Relaxed structures: Al7As4Sb3

A uniaxial stress strained Al7As4Sb3 along [0001]. Positive strain is tensile. Indices refer to the conventional cell of the ordered crystal (R3). On the cubic axes of the simpler crystal in which As and Sb aren't told apart, [0001] is of the type <111>. The atoms and the rest of the lattice relaxed, so that the only stress is the imposed one.

Al7As4Sb3 (R3), relaxed in HSE06 (our DFT code):
{"group": "R3", "cell": {"a": 11.011, "c": 10.198}, "sites": [["Al", "3a", 0, 0, 0.6832], ["Al", "9b", 0.0578, 0.2338, 0.3548], ["Al", "9b", 0.1348, 0.717, 0.6674], ["As", "3a", 0, 0, 0.4401], ["As", "9b", 0.1436, 0.713, 0.4247], ["Sb", "9b", 0.0497, 0.2403, 0.0954]]}

Al7As4Sb3 (R3), relaxed in rVV10 (our DFT code):
{"group": "R3", "cell": {"a": 11.152, "c": 10.329}, "sites": [["Al", "3a", 0, 0, 0.6833], ["Al", "9b", 0.0578, 0.2338, 0.3549], ["Al", "9b", 0.1348, 0.7169, 0.6672], ["As", "3a", 0, 0, 0.4402], ["As", "9b", 0.1435, 0.713, 0.4247], ["Sb", "9b", 0.0497, 0.2403, 0.0954]]}

Al7As4Sb3 (R3), +0.8% uniaxial strain along [0001], relaxed in HSE06 (our DFT code):
{"group": "R3", "cell": {"a": 10.993, "c": 10.28}, "sites": [["Al", "3a", 0, 0, 0.6827], ["Al", "9b", 0.0579, 0.2338, 0.3543], ["Al", "9b", 0.1349, 0.717, 0.6669], ["As", "3a", 0, 0, 0.4404], ["As", "9b", 0.1436, 0.7129, 0.4252], ["Sb", "9b", 0.0498, 0.2403, 0.0959]]}

Al7As4Sb3 (R3), +0.8% uniaxial strain along [0001], relaxed in PBEsol (VASP):
{"group": "R3", "cell": {"a": 10.989, "c": 10.277}, "sites": [["Al", "3a", 0, 0, 0.6832], ["Al", "9b", 0.0581, 0.2335, 0.3547], ["Al", "9b", 0.1346, 0.7171, 0.6663], ["As", "3a", 0, 0, 0.4412], ["As", "9b", 0.1437, 0.7128, 0.4249], ["Sb", "9b", 0.0497, 0.2402, 0.096]]}

Al7As4Sb3 (R3), +0.8% uniaxial strain along [0001], relaxed in r2SCAN (our DFT code):
{"group": "R3", "cell": {"a": 10.997, "c": 10.282}, "sites": [["Al", "3a", 0, 0, 0.6828], ["Al", "9b", 0.058, 0.2338, 0.3546], ["Al", "9b", 0.1347, 0.717, 0.6667], ["As", "3a", 0, 0, 0.4407], ["As", "9b", 0.1436, 0.7128, 0.4251], ["Sb", "9b", 0.0498, 0.2403, 0.0959]]}

Al7As4Sb3 (R3), +1.6% uniaxial strain along [0001], relaxed in HSE06 (our DFT code):
{"group": "R3", "cell": {"a": 10.977, "c": 10.361}, "sites": [["Al", "3a", 0, 0, 0.6823], ["Al", "9b", 0.0579, 0.2338, 0.3539], ["Al", "9b", 0.135, 0.717, 0.6666], ["As", "3a", 0, 0, 0.4407], ["As", "9b", 0.1435, 0.7128, 0.4256], ["Sb", "9b", 0.0498, 0.2403, 0.0963]]}

Al7As4Sb3 (R3), +1.6% uniaxial strain along [0001], relaxed in PBEsol (VASP):
{"group": "R3", "cell": {"a": 10.971, "c": 10.359}, "sites": [["Al", "3a", 0, 0, 0.6827], ["Al", "9b", 0.0582, 0.2336, 0.3542], ["Al", "9b", 0.1348, 0.7171, 0.6659], ["As", "3a", 0, 0, 0.4415], ["As", "9b", 0.1436, 0.7127, 0.4253], ["Sb", "9b", 0.0498, 0.2402, 0.0965]]}

Al7As4Sb3 (R3), +1.6% uniaxial strain along [0001], relaxed in r2SCAN (our DFT code):
{"group": "R3", "cell": {"a": 10.98, "c": 10.364}, "sites": [["Al", "3a", 0, 0, 0.6824], ["Al", "9b", 0.0581, 0.2338, 0.3541], ["Al", "9b", 0.1348, 0.7171, 0.6663], ["As", "3a", 0, 0, 0.441], ["As", "9b", 0.1435, 0.7127, 0.4255], ["Sb", "9b", 0.0499, 0.2403, 0.0963]]}

Al7As4Sb3 (R3), +2.4% uniaxial strain along [0001], relaxed in HSE06 (our DFT code):
{"group": "R3", "cell": {"a": 10.96, "c": 10.443}, "sites": [["Al", "3a", 0, 0, 0.6819], ["Al", "9b", 0.0579, 0.2338, 0.3535], ["Al", "9b", 0.1351, 0.717, 0.6662], ["As", "3a", 0, 0, 0.441], ["As", "9b", 0.1434, 0.7127, 0.4259], ["Sb", "9b", 0.0499, 0.2403, 0.0968]]}

Al7As4Sb3 (R3), +2.4% uniaxial strain along [0001], relaxed in PBEsol (VASP):
{"group": "R3", "cell": {"a": 10.953, "c": 10.441}, "sites": [["Al", "3a", 0, 0, 0.6822], ["Al", "9b", 0.0582, 0.2336, 0.3538], ["Al", "9b", 0.1349, 0.7171, 0.6655], ["As", "3a", 0, 0, 0.4418], ["As", "9b", 0.1435, 0.7125, 0.4257], ["Sb", "9b", 0.0499, 0.2402, 0.0969]]}

Al7As4Sb3 (R3), +2.4% uniaxial strain along [0001], relaxed in r2SCAN (our DFT code):
{"group": "R3", "cell": {"a": 10.964, "c": 10.446}, "sites": [["Al", "3a", 0, 0, 0.6819], ["Al", "9b", 0.0581, 0.2338, 0.3537], ["Al", "9b", 0.1349, 0.7171, 0.666], ["As", "3a", 0, 0, 0.4412], ["As", "9b", 0.1434, 0.7127, 0.4258], ["Sb", "9b", 0.0499, 0.2403, 0.0968]]}

Al7As4Sb3 (R3), +2.4% uniaxial strain along [0001], relaxed in rVV10 (our DFT code):
{"group": "R3", "cell": {"a": 11.103, "c": 10.576}, "sites": [["Al", "3a", 0, 0, 0.682], ["Al", "9b", 0.0579, 0.2339, 0.3537], ["Al", "9b", 0.1351, 0.7169, 0.6661], ["As", "3a", 0, 0, 0.441], ["As", "9b", 0.1433, 0.7127, 0.4258], ["Sb", "9b", 0.0499, 0.2403, 0.0967]]}

Al7As4Sb3 (R3), +2.4% uniaxial strain along [0001], other dimensions held, relaxed in HSE06 (our DFT code):
{"group": "R3", "cell": {"a": 11.011, "c": 10.443}, "sites": [["Al", "3a", 0, 0, 0.6819], ["Al", "9b", 0.0579, 0.2339, 0.3537], ["Al", "9b", 0.135, 0.717, 0.6665], ["As", "3a", 0, 0, 0.4406], ["As", "9b", 0.1434, 0.7128, 0.4258], ["Sb", "9b", 0.0499, 0.2404, 0.0965]]}

Al7As4Sb3 (R3), +2.4% uniaxial strain along [0001], other dimensions held, relaxed in PBEsol (VASP):
{"group": "R3", "cell": {"a": 11.008, "c": 10.441}, "sites": [["Al", "3a", 0, 0, 0.6823], ["Al", "9b", 0.0581, 0.2337, 0.354], ["Al", "9b", 0.1348, 0.7171, 0.6659], ["As", "3a", 0, 0, 0.4414], ["As", "9b", 0.1435, 0.7127, 0.4255], ["Sb", "9b", 0.0499, 0.2403, 0.0966]]}

Al7As4Sb3 (R3), +2.4% uniaxial strain along [0001], other dimensions held, relaxed in r2SCAN (our DFT code):
{"group": "R3", "cell": {"a": 11.014, "c": 10.446}, "sites": [["Al", "3a", 0, 0, 0.682], ["Al", "9b", 0.058, 0.2339, 0.3539], ["Al", "9b", 0.1349, 0.717, 0.6663], ["As", "3a", 0, 0, 0.4409], ["As", "9b", 0.1434, 0.7127, 0.4257], ["Sb", "9b", 0.0499, 0.2404, 0.0965]]}
